LiFe2OF5 (Pc)

The starting structure is Materials Project mp-755843.

Method
VASP relaxed the atoms and the lattice in PBE+U, with PBE PAW potentials (Li_sv, O, F, Fe_pv), a 520 eV cutoff, Gaussian smearing of 0.05 eV, U = 5.3 eV on Fe d and 6×5×3 k-points along the computed cell's own vectors. r2SCAN was run once at that geometry, with no U, from the same starting spins. The spins are collinear and spin–orbit coupling is left out, so no moment has an orbital part. An atom's moment is the part within a sphere round it, so the atoms' moments needn't add up to the cell's. In a test, such moments on V to Ni lay typically 0.2 to 0.4 μB from measured ordered moments. In a test, a search of spin orders like the one below ended with antiparallel spins for three in four known antiferromagnets, and with parallel ones for seven in eight ferromagnets.

Computing times, on virtual CPUs of a shared server
Method | k-points | Work | Runs | Total CPU time
PBE+U (VASP) | 6×5×3 | 1 cell of 18 atoms, relaxed | 6 | 2.9 h
r2SCAN (VASP) | 6×5×3 | 1 cell of 18 atoms, fixed geometry | 1 | 77 min
A total includes any relaxation, mostly from another method's geometry, and further runs for band edges, spin states, other properties or references, whose cells and meshes can differ.

The PBE+U formation energy is against the pure elements, each relaxed by the same method but with no U on Fe. It includes the fitted corrections of Wang et al. (2021) that the Materials Project uses: −0.687 eV for each O, −0.462 eV for each F and −2.256 eV for each Fe. In a test on known compounds, such values lay typically 0.05 eV per atom from measured enthalpies, and over 0.18 in one case of ten. It doesn't show whether the crystal is stable against other compounds.

Structure
The crystal is monoclinic (Pc). Its 18-atom cell in extended XYZ format, in Å:
18
Lattice="4.7189 0 -0.0005 0 4.7183 0 -4.696 0 9.187" pbc="T T T"
Li 4.653 1.176 0.028
Li 2.305 3.542 4.621
O 3.772 0.26 1.606
O 1.424 4.458 6.2
F -0.927 0.218 7.624
F -0.896 0.276 4.582
F -3.244 4.442 9.176
F 1.421 4.5 3.031
F -1.464 2.668 9.155
F -1.347 2.518 6.221
F -1.408 2.62 3.042
F -3.756 2.098 7.636
F 0.884 2.05 4.561
F 1.001 2.2 1.628
Fe -0.058 1.14 2.946
Fe 0.138 1.046 6.133
Fe -2.406 3.579 7.54
Fe 2.486 3.672 1.54

Spin moments in μB, in the same order of atoms:
PBE+U: 0.00 0.00 0.00 0.00 0.00 0.00 0.00 0.00 −0.02 0.03 0.00 0.00 −0.02 0.03 4.31 −4.32 4.31 −4.32
r2SCAN: 0.00 0.00 0.00 0.00 0.00 0.00 0.00 0.00 −0.03 0.04 0.00 0.00 −0.03 0.04 4.13 −4.13 4.13 −4.13

Results
Property | Method and value
Net spin moment of the 18-atom cell | PBE+U gives 0.00 μB, r2SCAN gives 0.00 μB
Formation energy | PBE+U gives −2.590 eV/atom
Volume | PBE+U gives 11.36 Å³ per atom

In PBE+U the state given has antiparallel spins that cancel, and a gap at the computed k-points. Its spins started with sizes of 5 μB on Fe. The crystal was first relaxed from a start with parallel spins, and two other patterns of signs were then tried at that geometry. The lower lay 130 meV per atom of Fe below the first state, so it was relaxed in its turn and is the one given. The first had parallel spins, with a net moment of 20.00 μB for this cell. An order that wasn't tried may lie lower. The relaxation kept the symmetry of the atoms and their starting spins. Any distortions of under 0.02 Å were then averaged out.